Relaxed structures: CoNi3Si8

The amount of As in CoNi3Si8 was varied, by putting it in place of one Si atom (site 3 of 4) in cells of 36 and 12 atoms. In each cell the atoms and the lattice relaxed.

As substituting for Si (site 3 of 4) in CoNi3Si8 (R-3m), 4.17% As, relaxed in PBE (VASP):
36
Lattice="5.7567 -3.3236 -0.01 -5.7622 -3.3332 0.005 1.9353 -1.1174 -12.5587" pbc="T T T"
Co 0.011 -4.446 -12.508
Co 3.851 -4.443 -12.544
Co 1.934 -1.117 -12.539
Si 0.009 -6.66 -11.806
Si -1.904 -3.341 -11.801
Si 1.928 -3.338 -11.806
Si 3.85 -4.443 -10.256
Si 1.933 -1.116 -10.251
Si 0.011 -4.446 -10.24
Ni -1.911 -3.337 -9.412
Ni 1.932 -3.333 -9.417
Ni 5.77 -3.333 -9.422
Si -1.912 -5.555 -8.664
Si 1.927 -5.553 -8.668
Si 0.01 -2.227 -8.664
Si -1.913 -3.336 -7.077
Si 1.928 -3.333 -7.081
Si 5.767 -3.33 -7.086
Ni -1.915 -5.552 -6.303
Ni 1.925 -5.552 -6.307
Ni 0.006 -2.226 -6.303
Si -3.834 -4.445 -5.497
Si 0.003 -4.442 -5.501
Si 3.844 -4.441 -5.507
Si 3.843 -2.248 -3.95
Si 1.893 -5.533 -3.95
Si 0.029 -2.208 -3.945
Ni 0.035 -4.46 -3.159
Ni 3.839 -4.397 -3.166
Ni 1.888 -1.13 -3.161
As -1.921 -3.331 -2.296
Si 1.919 -3.328 -2.294
Si 5.759 -3.325 -2.299
Si 0.031 -4.458 -0.7
Si 3.835 -4.394 -0.706
Si 1.884 -1.128 -0.701

As substituting for Si (site 3 of 4) in CoNi3Si8 (R-3m), 12.5% As, relaxed in PBE (VASP):
12
Lattice="-1.9222 3.3294 0 1.9222 3.3294 0 -1.9222 -1.1098 -12.8681" pbc="T T T"
Co 0 2.22 -12.753
Si -1.922 3.329 -12.017
Si 0 2.22 -10.472
Ni -1.922 3.329 -9.641
Si -1.922 1.11 -8.874
Si -1.922 3.329 -7.301
Ni -1.922 1.11 -6.521
Si 0 2.22 -5.671
Si 0 4.439 -4.168
Ni 0 2.22 -3.345
As -1.922 3.329 -2.32
Si 0 2.22 -0.561
